Tetragonal PdPtGe2 from first principles

PdPtGe2 was derived from PdNiGe2 (Pmm2; itself made from NiSi by substitution) by replacing Ni by Pt.

Quantum ESPRESSO relaxed the cell in PBEsol, with GBRV 1.5 ultrasoft PBEsol pseudopotentials, cutoffs of 45 Ry for the orbitals and 360 Ry for the density, and Gaussian smearing of 0.1 eV. A copy was also relaxed with the machine-learned potential MACE-MPA-0.

Computing times, on virtual CPUs of a shared server
Method | k-points | One run
PBEsol (Quantum ESPRESSO) | 12×12×8 | 2 min on 4 CPUs
r2SCAN (VASP) | 12×12×8 | not given
MACE-MPA-0 | n/a | under 1 s on 1 CPU
One run is the wall time to compute the 4-atom cell from scratch, at fixed geometry with those k-points, plus any analysis of its bands, orbitals and charges, which differs between methods.

The density of states is a broadened average over interpolated bands, and can be 20% or more from the value at the Fermi level itself. The Fermi velocity is from interpolated bands, which at times puts it 10 to 20% too low.

The crystal is tetragonal (P4mm). Its primitive cell in JSON:
{"lattice_angstrom": [[3.4958, 0.0, 0.0], [0.0, 3.4961, 0.0], [0.0, 0.0, 5.0819]], "species": ["Pt", "Ge", "Ge", "Pd"], "fractional": [[0.0, 0.0, 0.6641], [0.0, 0.0, 0.1677], [0.5, 0.5, 0.8324], [0.5, 0.5, 0.3358]]}

At 0 K, MACE-MPA-0 finds it unstable, with imaginary vibration in a supercell of 32 atoms (down to 26i cm⁻¹).

Formation energy (eV/atom): PBEsol gives −0.446, MACE-MPA-0 gives −0.380
Volume per atom (Å³): PBEsol gives 15.53, MACE-MPA-0 gives 16.05
Bulk modulus (GPa): MACE-MPA-0 gives 127
Density of states at E_F (states/eV per atom): PBEsol gives 0.16
Mean Fermi velocity (10⁵ m/s): PBEsol gives 9.5

It has no band gap in PBEsol.